Relaxed structures: Ti2Rh2CoCuAl2

In Ti2Rh2CoCuAl2, one Al atom in 8 was replaced by Ga, Ge or Pb. All runs used one cell of 32 atoms, in which the atoms and the lattice relaxed.

Ga substituting for Al in Ti2Rh2CoCuAl2 (P-4m2), 1 in 8, spin-polarized, relaxed in PBEsol:
32
Lattice="0 8.4421 0 -8.4419 0 0 4.2209 4.2211 5.9876" pbc="T T T"
Co -4.221 0.007 0.005
Co -4.221 4.214 0.005
Rh -6.348 6.332 0.011
Rh -2.094 6.332 0.011
Ti -4.221 2.111 1.461
Ti 0 2.111 1.465
Al -6.331 4.221 1.498
Al -2.111 4.221 1.498
Ti -4.221 6.332 1.453
Ti 0 6.332 1.467
Al -6.331 8.442 1.498
Al -2.111 8.442 1.498
Cu -6.325 2.111 2.988
Cu -2.117 2.111 2.988
Rh -4.221 4.223 2.995
Rh 0 4.234 2.982
Cu -6.324 6.332 2.998
Cu -2.117 6.332 2.998
Rh -4.221 8.441 2.995
Rh 0 8.429 2.982
Ti -2.106 4.215 4.527
Ti 2.106 4.215 4.527
Al -4.221 6.332 4.489
Al 0 6.332 4.488
Ti -2.106 8.448 4.527
Ti 2.106 8.448 4.527
Al -4.221 10.553 4.489
Ga 0 10.553 4.491
Co -4.221 4.226 5.983
Rh -2.112 6.332 5.985
Rh 2.112 6.332 5.985
Co -4.221 8.437 5.983

Ga substituting for Al in Ti2Rh2CoCuAl2 (P-4m2), 1 in 8, spin-polarized, relaxed in r2SCAN:
32
Lattice="0 8.4921 0 -8.4925 0 0 4.2462 4.2461 6.0262" pbc="T T T"
Co -4.246 0.006 0.004
Co -4.246 4.24 0.004
Rh -6.385 6.369 0.013
Rh -2.107 6.369 0.013
Ti -4.246 2.123 1.473
Ti 0 2.123 1.479
Al -6.37 4.246 1.5
Al -2.123 4.246 1.5
Ti -4.246 6.369 1.469
Ti 0 6.369 1.48
Al -6.37 8.492 1.5
Al -2.123 8.492 1.5
Cu -6.361 2.123 3.005
Cu -2.132 2.123 3.005
Rh -4.246 4.247 3.014
Rh 0 4.261 3.002
Cu -6.362 6.369 3.019
Cu -2.13 6.369 3.019
Rh -4.246 8.491 3.014
Rh 0 8.478 3.002
Al -4.246 6.369 4.527
Al 0 6.369 4.525
Al -4.246 10.615 4.527
Ga 0 10.615 4.528
Ti -2.12 4.24 4.552
Ti 2.12 4.24 4.552
Ti -2.12 8.498 4.552
Ti 2.12 8.498 4.552
Co -4.246 4.251 6.022
Rh -2.124 6.369 6.023
Rh 2.124 6.369 6.023
Co -4.246 8.487 6.022

Ge substituting for Al in Ti2Rh2CoCuAl2 (P-4m2), 1 in 8, spin-polarized, relaxed in PBEsol:
32
Lattice="0 8.4402 0 -8.4473 0 0 4.2237 4.2201 5.9902" pbc="T T T"
Co -4.224 0.004 0.004
Co -4.224 4.216 0.004
Rh -6.343 6.33 0.009
Rh -2.104 6.33 0.009
Ti -4.224 2.11 1.456
Ti 0 2.11 1.464
Al -6.337 4.221 1.499
Al -2.11 4.221 1.499
Ti -4.224 6.33 1.468
Ti 0 6.33 1.471
Al -6.337 8.439 1.499
Al -2.11 8.439 1.499
Cu -6.314 2.11 2.978
Cu -2.134 2.11 2.978
Rh -4.224 4.22 2.996
Rh 0 4.217 2.997
Cu -2.113 6.33 2.997
Cu 2.113 6.33 2.997
Rh -4.224 8.44 2.996
Rh 0 8.443 2.997
Ti -2.114 4.218 4.527
Ti 2.114 4.218 4.527
Al -4.224 6.33 4.489
Al 0 6.33 4.489
Ti -2.114 8.443 4.527
Ti 2.114 8.443 4.527
Al -4.224 10.55 4.495
Ge 0 10.55 4.498
Co 4.224 4.221 5.989
Rh -2.117 6.33 5.985
Rh 2.117 6.33 5.985
Co 4.224 8.439 5.989

Ge substituting for Al in Ti2Rh2CoCuAl2 (P-4m2), 1 in 8, spin-polarized, relaxed in r2SCAN:
32
Lattice="0 8.4913 0 -8.4983 0 0 4.2491 4.2457 6.0274" pbc="T T T"
Co -4.249 0.003 0.004
Co 0 0.002 0
Co -4.249 4.242 0.004
Co 0 4.244 0
Rh -6.38 6.368 0.01
Rh -2.119 6.368 0.01
Ti -4.249 2.123 1.467
Ti 0 2.123 1.477
Al -6.376 4.247 1.5
Al -2.122 4.247 1.5
Ti -4.249 6.368 1.484
Ti 0 6.368 1.485
Al -6.376 8.49 1.5
Al -2.122 8.49 1.5
Cu -6.347 2.123 2.992
Cu -2.151 2.123 2.992
Rh -4.249 4.245 3.014
Rh 0 4.242 3.016
Cu -2.127 6.368 3.018
Cu 2.127 6.368 3.018
Rh -4.249 8.492 3.014
Rh 0 8.495 3.016
Ti -2.127 4.242 4.55
Ti 2.127 4.242 4.55
Al -4.249 6.368 4.526
Al 0 6.368 4.523
Ti -2.127 8.495 4.55
Ti 2.127 8.495 4.55
Al -4.249 10.614 4.534
Ge 0 10.614 4.536
Rh -2.129 6.368 6.021
Rh 2.129 6.368 6.021

Pb substituting for Al in Ti2Rh2CoCuAl2 (P-4m2), 1 in 8, spin-polarized, relaxed in PBEsol:
32
Lattice="0 8.4973 0 -8.5074 0 0 4.2537 4.2487 6.0333" pbc="T T T"
Co -4.254 0.08 0.06
Co -4.254 4.169 0.06
Rh -6.464 6.373 0.068
Rh -2.044 6.373 0.068
Ti -4.254 2.124 1.449
Ti 0 2.124 1.453
Al -6.378 4.248 1.513
Al -2.13 4.248 1.513
Ti -4.254 6.373 1.502
Ti 0 6.373 1.484
Al -6.378 8.498 1.513
Al -2.13 8.498 1.513
Cu -6.264 2.124 2.941
Cu -2.243 2.124 2.941
Rh -4.254 4.257 3.031
Rh 0 4.349 2.953
Cu -6.376 6.373 3.021
Cu -2.131 6.373 3.021
Rh 0 8.397 2.953
Rh -4.254 8.489 3.031
Al -4.254 6.373 4.517
Al 0 6.373 4.536
Al -4.254 10.622 4.53
Pb 0 10.622 4.502
Ti -2.154 4.262 4.566
Ti 2.154 4.262 4.566
Ti -2.154 8.484 4.566
Ti 2.154 8.484 4.566
Co -4.254 4.272 6.015
Rh -2.146 6.373 6.032
Rh 2.146 6.373 6.032
Co -4.254 8.474 6.015

Pb substituting for Al in Ti2Rh2CoCuAl2 (P-4m2), 1 in 8, spin-polarized, relaxed in r2SCAN:
32
Lattice="0 8.5537 0 -8.5569 0 0 4.2784 4.2769 6.0719" pbc="T T T"
Co -4.278 0.071 0.055
Co -4.278 4.206 0.055
Rh -6.492 6.415 0.067
Rh -2.065 6.415 0.067
Ti -4.278 2.138 1.464
Ti 0 2.138 1.465
Al -6.417 4.276 1.514
Al -2.14 4.276 1.514
Ti -4.278 6.415 1.522
Ti 0 6.415 1.492
Al -6.417 8.555 1.514
Al -2.14 8.555 1.514
Cu -6.298 2.138 2.959
Cu -2.259 2.138 2.959
Rh -4.278 4.286 3.049
Rh 0 4.381 2.976
Cu -2.145 6.415 3.044
Cu 2.145 6.415 3.044
Rh 0 8.449 2.976
Rh -4.278 8.544 3.049
Pb 0 10.692 4.528
Ti -2.166 4.292 4.59
Ti 2.166 4.292 4.59
Al -4.278 6.415 4.559
Al 0 6.415 4.57
Ti -2.166 8.539 4.59
Ti 2.166 8.539 4.59
Al -4.278 10.692 4.57
Co -4.278 4.298 6.06
Rh -2.154 6.415 6.071
Rh 2.154 6.415 6.071
Co -4.278 8.533 6.06
